Tetragonal Li2Mg2CS from first principles

This crystal was built from Na2Mg2CS (P4mm; itself made from NaZnAs by substitution) by replacing Na by Li.

Method
We optimised the atoms and lattice with plane-wave PBEsol in Quantum ESPRESSO, keeping the symmetry. We then ran the hybrid HSE06@PBE (GPAW) and r2SCAN (Quantum ESPRESSO) on the result. For comparison we relaxed it with the machine-learned potential PET-MAD-S 1.6.

Computing times, on virtual CPUs of a shared server
Method | k-points | One run
PBEsol (Quantum ESPRESSO) | 6×6×4 | 93 s on 1 CPU
r2SCAN (Quantum ESPRESSO) | 6×6×4 | 2.7 min on 2 CPUs
HSE06@PBE (GPAW) | 4×4×2 | not given
PET-MAD-S 1.6 | n/a | under 1 s on 1 CPU
One run is the wall time to compute the 6-atom cell from scratch, at fixed geometry with those k-points, plus any analysis of its bands, orbitals and charges, which differs between methods.

A machine-learned potential finds that this structure, once disturbed, distorts and gains at least 110 meV per atom. The formation energy's elemental references include diamond-cubic C and the S8 molecule.

Properties
Property | Method and value
Band gap (eV) | PBEsol gives 1.17, HSE06@PBE gives 1.90, r2SCAN gives 1.50
Formation energy (eV/atom) | PBEsol gives −0.297, PET-MAD-S 1.6 gives −0.434
Volume per atom (Å³) | PBEsol gives 15.71, PET-MAD-S 1.6 gives 15.96
Harmonic-mean electron mass (m_e) | PBEsol gives 0.206
Highest TO phonon at Γ (cm⁻¹) | PBEsol gives 513, PET-MAD-S 1.6 gives 530

In PBEsol the gap is indirect; the valence edge is mainly C p. Local-orbital PBE+D3 in the program CP2K has no result, as it failed a test of convergence.

Stability
At 0 K, PBEsol finds it unstable, with imaginary vibration at the zone centre (down to 136i cm⁻¹).

Structure
The crystal is tetragonal (P4mm). Its primitive cell in fractional coordinates:
a, b, c = 3.991, 3.991, 5.918 Å; α, β, γ = 90°, 90°, 90°
C 0.5 0.5 0.8029
Li 0 0 0.6137
Li 0.5 0.5 0.4432
Mg 0.5 0 0.9544
Mg 0 0.5 0.9544
S 0 0 0.2313